Ba2ZrPbO6 (Fm-3m)

The starting structure is that of Ba2ZrSnO6 (Fm-3m), with Sn replaced by Pb.

How was it computed?
PBEsol: plane-wave DFT (VASP), gave the structure
HSE06@PBE: hybrid DFT (GPAW), at the PBEsol geometry

Computing times, on virtual CPUs of a shared server
Method | k-points | One run
PBEsol (VASP) | 6×6×6 | not given
TASK (GPAW) | 6×6×6 | 11 min on 2 CPUs
HSE06@PBE (GPAW) | 3×3×3 | 2.4 min on 4 CPUs
One run is the wall time to compute the 10-atom cell from scratch, at fixed geometry with those k-points, plus any analysis of its bands, orbitals and charges, which differs between methods.

The HSE06@PBE k-mesh misses a band edge, which was reached by a step of 0.52 eV along the PBEsol bands. Spin-orbit coupling is left out of the properties listed below, though the crystal holds Pb.

Where are the atoms?
The crystal is cubic (Fm-3m). Its primitive cell in JSON:
{"lattice_angstrom": [[0.0, 4.2328, 4.2328], [4.2328, 0.0, 4.2328], [4.2328, 4.2328, 0.0]], "species": ["O", "O", "O", "O", "O", "O", "Zr", "Ba", "Ba", "Pb"], "fractional": [[0.7549, 0.7549, 0.2451], [0.2451, 0.2451, 0.7549], [0.7549, 0.2451, 0.7549], [0.2451, 0.7549, 0.2451], [0.2451, 0.7549, 0.7549], [0.7549, 0.2451, 0.2451], [0.0, 0.0, 0.0], [0.75, 0.75, 0.75], [0.25, 0.25, 0.25], [0.5, 0.5, 0.5]]}

What does the calculation predict?
Band gap (eV): PBEsol gives 2.25, HSE06@PBE gives 3.98
Formation energy (eV/atom): PBEsol gives −2.602
Volume per atom (Å³): PBEsol gives 15.17
Bulk modulus (GPa): PBEsol gives 142

In PBEsol the gap is indirect; the valence edge is mainly O p; the conduction edge is mainly Pb s, O p and Zr d.

What is known of its stability?
At 0 K, PBEsol finds it unstable, with imaginary vibration at the zone centre (down to 87i cm⁻¹).